Relaxed structures: MgCu2SiS2Se2

In MgCu2SiS2Se2, a fraction x of the Se atoms was replaced by Te. Every composition used one cell of 8 atoms with 2 of these sites, and the atoms and the lattice relaxed.

MgCu2SiS2Se2 (C2), relaxed in WC (GPAW):
{"group": "C2", "cell": {"a": 11.75, "b": 5.525, "c": 5.54, "beta": 117.29}, "sites": [["Cu", "4c", 0.2499, 0.5005, 0.7223], ["Mg", "2a", 0, 0.5119, 0], ["S", "4c", 0.1257, 0.7686, 0.3996], ["Se", "4c", 0.1323, 0.2225, 0.8599], ["Si", "2b", 0, 0.9849, 0.5]]}

MgCu2SiS2Se2 (C2), relaxed in optB88-vdW (SIESTA):
{"group": "C2", "cell": {"a": 12.076, "b": 5.611, "c": 5.622, "beta": 116.9}, "sites": [["Cu", "4c", 0.2496, 0.5012, 0.7156], ["Mg", "2a", 0, 0.5102, 0], ["S", "4c", 0.1231, 0.7675, 0.3947], ["Se", "4c", 0.1305, 0.2238, 0.8591], ["Si", "2b", 0, 0.9848, 0.5]]}

MgCu2SiS2TeSe (P1), relaxed in PBEsol (our DFT code):
8
Lattice="5.9153 -2.7763 -0.0307 5.9483 2.847 -0.0073 -2.5276 0.0059 5.0525" pbc="T T T"
Mg 5.774 0.197 -0.002
Se 3.99 -1.569 0.684
Cu 2.293 -0.042 1.488
S 6.436 1.526 1.972
Si 4.69 2.706 2.461
S 2.934 1.536 2.984
Cu 7.162 0.131 3.598
Te 5.346 -1.483 4.357

MgCu2SiS2TeSe (P1), relaxed in WC (GPAW):
8
Lattice="5.9305 -2.7832 -0.0305 5.9623 2.8512 -0.0059 -2.5331 0.0075 5.0603" pbc="T T T"
Mg 5.79 0.194 -0.001
Se 4.004 -1.571 0.687
Cu 2.298 -0.039 1.485
S 6.446 1.527 1.973
Si 4.702 2.712 2.468
S 2.946 1.539 2.993
Cu 7.176 0.127 3.608
Te 5.359 -1.485 4.364

MgCu2SiS2TeSe (P1), relaxed in optB88-vdW (SIESTA):
8
Lattice="6.1222 -2.8413 0.0121 6.1398 2.8777 0.0417 -2.5733 0.0185 5.1307" pbc="T T T"
Mg 5.998 0.15 0.037
Se 4.152 -1.593 0.736
Cu 2.365 -0.047 1.573
S 6.62 1.532 2.023
Si 4.857 2.746 2.555
S 3.067 1.556 3.103
Cu 7.433 0.128 3.678
Te 5.558 -1.517 4.482

MgCu2SiS2Te2 (C2), relaxed in PBEsol (our DFT code):
{"group": "C2", "cell": {"a": 12.059, "b": 5.731, "c": 5.758, "beta": 116.24}, "sites": [["Cu", "4c", 0.2492, 0.0022, 0.3001], ["Mg", "2a", 0, 0.5438, 0], ["S", "4c", 0.127, 0.7625, 0.4015], ["Si", "2b", 0, 0.9625, 0.5], ["Te", "4c", 0.137, 0.2221, 0.8677]]}

MgCu2SiS2Te2 (C2), relaxed in WC (GPAW):
{"group": "C2", "cell": {"a": 12.084, "b": 5.743, "c": 5.763, "beta": 116.26}, "sites": [["Cu", "4c", 0.2491, 0.0019, 0.2981], ["Mg", "2a", 0, 0.5437, 0], ["S", "4c", 0.1264, 0.7624, 0.401], ["Si", "2b", 0, 0.9628, 0.5], ["Te", "4c", 0.1368, 0.2223, 0.8675]]}

MgCu2SiS2Te2 (C2), relaxed in optB88-vdW (SIESTA):
{"group": "C2", "cell": {"a": 12.469, "b": 5.834, "c": 5.846, "beta": 115.93}, "sites": [["Cu", "4c", 0.2498, 0.5032, 0.6911], ["Mg", "2a", 0, 0.5368, 0], ["S", "4c", 0.1225, 0.7625, 0.3935], ["Si", "2b", 0, 0.9646, 0.5], ["Te", "4c", 0.1365, 0.2236, 0.867]]}
